Relaxed structures: Sn2SSe

Sheets with different numbers of (001) layers were taken from layered Sn2SSe, stacked as in the bulk. Indices refer to the conventional cell of the ordered crystal (Pmc21). Each sheet stands free in vacuum, and its atoms and in-plane lattice relaxed.

A sheet of Sn2SSe (Pmc21), 4 layers, relaxed in rev-vdW-DF2 (VASP):
16
Lattice="4.1134 0 0 0 4.4067 0 0 0 33.2395" pbc="T T F"
Sn 0 0.591 6.554
S 2.057 3.256 6.908
Se 0 1.038 9.256
Sn 2.057 2.951 9.524
Sn 0 3.877 12.272
S 2.057 1.191 12.62
Se 0 3.4 15.001
Sn 2.057 1.499 15.259
Sn 0 0.53 18.012
S 2.057 3.211 18.353
Se 0 0.997 20.743
Sn 2.057 2.899 20.992
Sn 0 3.822 23.769
S 2.057 1.172 24.058
Se 0 3.39 26.491
Sn 2.057 1.43 26.661
